Relaxed structures: Ag2InSn

In Ag2InSn, every Ag atom was replaced by Cd or Sb. Each began in the structure of Ag2InSn, and the atoms and the lattice relaxed within its symmetry.

Ag2InSn (P21/m), relaxed in PBEsol (our DFT code):
{"group": "P2_1/m", "cell": {"a": 5.692, "b": 4.846, "c": 6.079, "beta": 93.96}, "sites": [["Ag", "2e", 0.0317, 0.75, 0.1298], ["Ag", "2e", 0.2778, 0.25, 0.2642], ["In", "2e", 0.4651, 0.25, 0.822], ["Sn", "2e", 0.1969, 0.75, 0.6085]]}

Ag2InSn (P21/m), relaxed in r2SCAN (VASP):
{"group": "P2_1/m", "cell": {"a": 5.837, "b": 4.727, "c": 6.312, "beta": 91.79}, "sites": [["Ag", "2e", 0.0199, 0.75, 0.1386], ["Ag", "2e", 0.2672, 0.25, 0.257], ["In", "2e", 0.4704, 0.25, 0.8285], ["Sn", "2e", 0.2061, 0.75, 0.6075]]}

Ag2InSn (P21/m), relaxed in HSE06 (our DFT code) (doubtful: it relaxed to a cell whose proportions differ from the given one's by over 8%):
{"group": "P2_1/m", "cell": {"a": 5.826, "b": 5.108, "c": 5.861, "beta": 94.8}, "sites": [["Ag", "2e", 0.0298, 0.75, 0.1392], ["Ag", "2e", 0.2801, 0.25, 0.2735], ["In", "2e", 0.473, 0.25, 0.8088], ["Sn", "2e", 0.2, 0.75, 0.6398]]}

Ag2InSn (P21/m), relaxed in LDA (SIESTA):
{"group": "P2_1/m", "cell": {"a": 5.679, "b": 4.764, "c": 6.029, "beta": 93.55}, "sites": [["Ag", "2e", 0.0356, 0.75, 0.1255], ["Ag", "2e", 0.2754, 0.25, 0.2662], ["In", "2e", 0.4601, 0.25, 0.8239], ["Sn", "2e", 0.1997, 0.75, 0.6055]]}

Cd2InSn (P21/m), unstable to distortion according to a learned potential, relaxed in r2SCAN (VASP):
{"group": "P2_1/m", "cell": {"a": 6.049, "b": 5.551, "c": 6.115, "beta": 104.57}, "sites": [["Cd", "2e", 0.0761, 0.25, 0.1423], ["Cd", "2e", 0.3619, 0.75, 0.2175], ["In", "2e", 0.1101, 0.25, 0.6497], ["Sn", "2e", 0.3976, 0.75, 0.7228]]}

Cd2InSn (P21/m), unstable to distortion according to a learned potential, relaxed in HSE06 (our DFT code):
{"group": "P2_1/m", "cell": {"a": 6.028, "b": 5.635, "c": 6.091, "beta": 102.8}, "sites": [["Cd", "2e", 0.0766, 0.25, 0.1449], ["Cd", "2e", 0.3583, 0.75, 0.2173], ["In", "2e", 0.1178, 0.25, 0.6524], ["Sn", "2e", 0.3961, 0.75, 0.7218]]}

Cd2InSn (P21/m), unstable to distortion according to a learned potential, relaxed in LDA (SIESTA):
{"group": "P2_1/m", "cell": {"a": 5.946, "b": 5.303, "c": 6.016, "beta": 102.0}, "sites": [["Cd", "2e", 0.137, 0.75, 0.0685], ["Cd", "2e", 0.2168, 0.25, 0.3394], ["In", "2e", 0.359, 0.25, 0.8671], ["Sn", "2e", 0.2731, 0.75, 0.5842]]}

Sb2InSn (Cmmm), relaxed in PBEsol (our DFT code):
{"group": "Cmmm", "cell": {"a": 6.03, "b": 6.095, "c": 6.058}, "sites": [["In", "2c", 0, 0.5, 0.5], ["Sb", "2b", 0, 0.5, 0], ["Sb", "2d", 0, 0, 0.5], ["Sn", "2a", 0, 0, 0]]}

Sb2InSn (Cmmm), relaxed in r2SCAN (VASP):
{"group": "Cmmm", "cell": {"a": 6.091, "b": 6.143, "c": 6.11}, "sites": [["In", "2c", 0, 0.5, 0.5], ["Sb", "2b", 0, 0.5, 0], ["Sb", "2d", 0, 0, 0.5], ["Sn", "2a", 0, 0, 0]]}

Sb2InSn (Cmmm), relaxed in HSE06 (our DFT code):
{"group": "Cmmm", "cell": {"a": 6.057, "b": 6.151, "c": 6.064}, "sites": [["In", "2c", 0, 0.5, 0.5], ["Sb", "2b", 0, 0.5, 0], ["Sb", "2d", 0, 0, 0.5], ["Sn", "2a", 0, 0, 0]]}

Sb2InSn (Cmmm), relaxed in LDA (SIESTA):
{"group": "Cmmm", "cell": {"a": 6.013, "b": 6.074, "c": 6.04}, "sites": [["In", "2c", 0, 0.5, 0.5], ["Sb", "2b", 0, 0.5, 0], ["Sb", "2d", 0, 0, 0.5], ["Sn", "2a", 0, 0, 0]]}

Cd2InSn (P21/m), held on the lattice of Ag2InSn, relaxed in PBEsol (our DFT code):
{"group": "P2_1/m", "cell": {"a": 5.694, "b": 4.843, "c": 6.082, "beta": 93.9}, "sites": [["Cd", "2e", 0.1273, 0.75, 0.0532], ["Cd", "2e", 0.3171, 0.25, 0.2978], ["In", "2e", 0.3743, 0.25, 0.8137], ["Sn", "2e", 0.1715, 0.75, 0.5583]]}

Cd2InSn (P21/m), held on the lattice of Ag2InSn, relaxed in r2SCAN (VASP):
{"group": "P2_1/m", "cell": {"a": 5.838, "b": 4.725, "c": 6.314, "beta": 91.74}, "sites": [["Cd", "2e", 0.125, 0.75, 0.1212], ["Cd", "2e", 0.3748, 0.25, 0.3708], ["In", "2e", 0.377, 0.25, 0.8745], ["Sn", "2e", 0.1263, 0.75, 0.6253]]}

Cd2InSn (P21/m), held on the lattice of Ag2InSn, relaxed in HSE06 (our DFT code):
{"group": "P2_1/m", "cell": {"a": 5.826, "b": 5.109, "c": 5.862, "beta": 94.81}, "sites": [["Cd", "2e", 0.1169, 0.75, 0.0582], ["Cd", "2e", 0.3082, 0.25, 0.2868], ["In", "2e", 0.385, 0.25, 0.7991], ["Sn", "2e", 0.1782, 0.75, 0.5635]]}

Cd2InSn (P21/m), held on the lattice of Ag2InSn, relaxed in LDA (SIESTA):
{"group": "P2_1/m", "cell": {"a": 5.678, "b": 4.763, "c": 6.031, "beta": 93.51}, "sites": [["Cd", "2e", 0.1144, 0.75, 0.0734], ["Cd", "2e", 0.3153, 0.25, 0.3095], ["In", "2e", 0.386, 0.25, 0.827], ["Sn", "2e", 0.1746, 0.75, 0.577]]}
